Relaxed structures: Hf2CoPt3Si4

Biaxial strain was applied to Hf2CoPt3Si4 in the (001) plane. Positive strain is tensile. The atoms and the rest of the lattice relaxed, so that the only stress is the imposed one.

Hf2CoPt3Si4 (P-4m2), spin-polarized, relaxed in PBE (VASP):
{"group": "P-4m2", "cell": {"a": 3.904, "c": 10.127}, "sites": [["Co", "1c", 0.5, 0.5, 0.5], ["Hf", "2g", 0, 0.5, 0.2607], ["Pt", "1a", 0, 0, 0], ["Pt", "1b", 0.5, 0.5, 0], ["Pt", "1d", 0, 0, 0.5], ["Si", "2g", 0, 0.5, 0.6316], ["Si", "2g", 0, 0.5, 0.8546]]}

Hf2CoPt3Si4 (P-4m2), +1.5% biaxial strain in the (001) plane, spin-polarized, relaxed in PBE (VASP):
{"group": "P-4m2", "cell": {"a": 3.963, "c": 9.961}, "sites": [["Co", "1c", 0.5, 0.5, 0.5], ["Hf", "2g", 0, 0.5, 0.2611], ["Pt", "1a", 0, 0, 0], ["Pt", "1b", 0.5, 0.5, 0], ["Pt", "1d", 0, 0, 0.5], ["Si", "2g", 0, 0.5, 0.6305], ["Si", "2g", 0, 0.5, 0.8572]]}

Hf2CoPt3Si4 (P-4m2), +3% biaxial strain in the (001) plane, spin-polarized, relaxed in PBE (VASP):
{"group": "P-4m2", "cell": {"a": 4.021, "c": 9.798}, "sites": [["Co", "1c", 0.5, 0.5, 0.5], ["Hf", "2g", 0, 0.5, 0.2614], ["Pt", "1a", 0, 0, 0], ["Pt", "1b", 0.5, 0.5, 0], ["Pt", "1d", 0, 0, 0.5], ["Si", "2g", 0, 0.5, 0.6294], ["Si", "2g", 0, 0.5, 0.8601]]}

Hf2CoPt3Si4 (P-4m2), +4.5% biaxial strain in the (001) plane, spin-polarized, relaxed in PBE (VASP):
{"group": "P-4m2", "cell": {"a": 4.08, "c": 9.637}, "sites": [["Co", "1c", 0.5, 0.5, 0.5], ["Hf", "2g", 0, 0.5, 0.2611], ["Pt", "1a", 0, 0, 0], ["Pt", "1b", 0.5, 0.5, 0], ["Pt", "1d", 0, 0, 0.5], ["Si", "2g", 0, 0.5, 0.6281], ["Si", "2g", 0, 0.5, 0.8628]]}

Hf2CoPt3Si4 (P-4m2), +4.5% biaxial strain in the (001) plane, other dimensions held, spin-polarized, relaxed in PBE (VASP):
{"group": "P-4m2", "cell": {"a": 4.08, "c": 10.127}, "sites": [["Co", "1c", 0.5, 0.5, 0.5], ["Hf", "2g", 0, 0.5, 0.2642], ["Pt", "1a", 0, 0, 0], ["Pt", "1b", 0.5, 0.5, 0], ["Pt", "1d", 0, 0, 0.5], ["Si", "2g", 0, 0.5, 0.6301], ["Si", "2g", 0, 0.5, 0.8611]]}
